Relaxed structures: AgCuSn

Films of AgCuSn with (001) faces were cut to different thicknesses. Each has the bulk's composition, and bare surfaces. The in-plane lattice was held at the bulk's, and all atoms relaxed.

The (001) surface of AgCuSn (I4/mmm), 6.4 Å film, relaxed in PBE:
6
Lattice="4.2264 0 0 0 4.2264 0 0 0 16.6797" pbc="T T F"
Sn 0 0 6.54
Ag 2.113 2.113 6.661
Cu 2.113 0 8.34
Cu 0 2.113 8.34
Ag 2.113 2.113 10.019
Sn 0 0 10.139

The (001) surface of AgCuSn (I4/mmm), 6.4 Å film, relaxed in r2SCAN:
6
Lattice="4.1828 0 0 0 4.1828 0 0 0 16.6797" pbc="T T F"
Sn 0 0 6.595
Ag 2.091 2.091 6.689
Cu 2.091 0 8.34
Cu 0 2.091 8.34
Ag 2.091 2.091 9.991
Sn 0 0 10.085

The (001) surface of AgCuSn (I4/mmm), 12.8 Å film, relaxed in PBE:
12
Lattice="4.2264 0 0 0 4.2264 0 0 0 23.073" pbc="T T F"
Sn 0 0 6.456
Ag 2.113 2.113 6.647
Cu 2.113 0 8.327
Cu 0 2.113 8.327
Sn 0 0 10.113
Ag 2.113 2.113 10.071
Ag 0 0 13.002
Sn 2.113 2.113 12.96
Cu 2.113 0 14.746
Cu 0 2.113 14.746
Ag 0 0 16.426
Sn 2.113 2.113 16.617

The (001) surface of AgCuSn (I4/mmm), 12.8 Å film, relaxed in r2SCAN:
12
Lattice="4.1828 0 0 0 4.1828 0 0 0 23.073" pbc="T T F"
Sn 0 0 6.55
Ag 2.091 2.091 6.713
Cu 2.091 0 8.371
Cu 0 2.091 8.371
Sn 0 0 10.089
Ag 2.091 2.091 10.108
Ag 0 0 12.965
Sn 2.091 2.091 12.984
Cu 2.091 0 14.702
Cu 0 2.091 14.702
Ag 0 0 16.36
Sn 2.091 2.091 16.523

The (001) surface of AgCuSn (I4/mmm), 19.2 Å film, relaxed in PBE:
18
Lattice="4.2264 0 0 0 4.2264 0 0 0 29.4663" pbc="T T F"
Sn 0 0 6.429
Ag 2.113 2.113 6.617
Cu 2.113 0 8.303
Cu 0 2.113 8.303
Ag 2.113 2.113 10.046
Sn 0 0 10.103
Sn 2.113 2.113 12.906
Ag 0 0 13.004
Cu 2.113 0 14.733
Cu 0 2.113 14.733
Ag 0 0 16.462
Sn 2.113 2.113 16.56
Sn 0 0 19.363
Ag 2.113 2.113 19.42
Cu 2.113 0 21.163
Cu 0 2.113 21.163
Ag 2.113 2.113 22.85
Sn 0 0 23.037

The (001) surface of AgCuSn (I4/mmm), 19.2 Å film, relaxed in r2SCAN:
18
Lattice="4.1828 0 0 0 4.1828 0 0 0 29.4663" pbc="T T F"
Sn 0 0 6.567
Ag 2.091 2.091 6.732
Cu 2.091 0 8.396
Cu 0 2.091 8.396
Sn 0 0 10.139
Ag 2.091 2.091 10.131
Ag 0 0 13.016
Sn 2.091 2.091 12.966
Cu 2.091 0 14.733
Cu 0 2.091 14.733
Ag 0 0 16.45
Sn 2.091 2.091 16.5
Sn 0 0 19.327
Ag 2.091 2.091 19.336
Cu 2.091 0 21.07
Cu 0 2.091 21.07
Ag 2.091 2.091 22.735
Sn 0 0 22.9
